Tetragonal H4Pb2CuO4I2 from first principles

This crystal was built from H4Pb2CuO4Cl2 (P4mm) by replacing Cl by I.

We optimised the atoms and lattice with plane-wave r2SCAN in VASP, keeping the symmetry. We then ran G0W0@r2SCAN (VASP) on the result.

Computing times, on virtual CPUs of a shared AMD EPYC server
Method | k-points | One run
r2SCAN (VASP) | 6×6×6 | not given
SCAN (VASP) | 6×6×6 | not given
TASK (VASP) | 6×6×6 | not given
LC-ωPBE (VASP) | 3×3×4 | not given
HSE06 (VASP) | 3×3×4 | not given
G0W0@r2SCAN (VASP) | 2×2×2 | not given
evGW@r2SCAN (VASP) | 2×2×2 | not given
PBEsol+DMFT (w2dynamics) | 6×6×6 | 16 min on 8 CPUs
One run is the wall time to compute the 13-atom cell from scratch, at fixed geometry with those k-points, plus any analysis of its bands, orbitals and charges, which differs between methods. DMFT's k-points and times are for primitive cells, which can have fewer atoms, and one run covers its bands and all the iterations of its loop.

The G0W0@r2SCAN k-mesh misses a band edge, which was reached by a step of 0.17 eV along the r2SCAN bands. Spin-orbit coupling is left out of the properties listed below, though the crystal holds I and Pb. The formation energy's elemental references include the I2 molecule. The spins were started parallel, and another order may lie lower.

data_H4Pb2CuO4I2
_symmetry_space_group_name_H-M 'P4mm'
_symmetry_Int_Tables_number 99
_cell_length_a 6.054
_cell_length_b 6.054
_cell_length_c 6.241
_cell_angle_alpha 90
_cell_angle_beta 90
_cell_angle_gamma 90
loop_
_atom_site_label
_atom_site_fract_x
_atom_site_fract_y
_atom_site_fract_z
H1 0.285 0.285 0.1049
O1 0.2288 0.2288 0.969
I1 0 0 0.4793
I2 0.5 0.5 0.4338
Cu1 0 0 0.0114
Pb1 0 0.5 0.7658

Property | Method and value
Band gap (eV) | r2SCAN gives 0.76, G0W0@r2SCAN gives 3.00
Formation energy (eV/atom) | r2SCAN gives −1.043
Spin moment per atom (μB) | r2SCAN gives 0.08
Volume per atom (Å³) | r2SCAN gives 17.59

In r2SCAN the valence edge is mainly Cu d and I p; the conduction edge is mainly Cu d. evGW@r2SCAN tends to overestimate gaps. The self-consistent evGW@r2SCAN in the program VASP gives a band gap of 3.62 eV. LC-ωPBE typically makes a semiconductor's gap 4.5 eV too wide. The hybrid LC-ωPBE in the program VASP disagrees on the band gap, giving 7.35 eV. The Bethe-Salpeter method G0W0+BSE in the program VASP has no result, as it failed a test of convergence. Dynamical mean-field theory (PBEsol+DMFT in w2dynamics; U = 9.4 eV and J = 0.98 eV on Cu d; a static U of 3 eV on I p and 8 eV on O p) describes the paramagnet at 600 K. Such results depend on U and J, and a gap is typically 0.6 eV off. The paramagnet is an insulator, whose states are 5% Cu d just below the gap and 82% just above. It has a gap of about 3.1 eV and unscreened d moments of up to 0.9 μB.

At 0 K, the machine-learned potential SevenNet-l3i5 finds no imaginary vibration at the zone centre.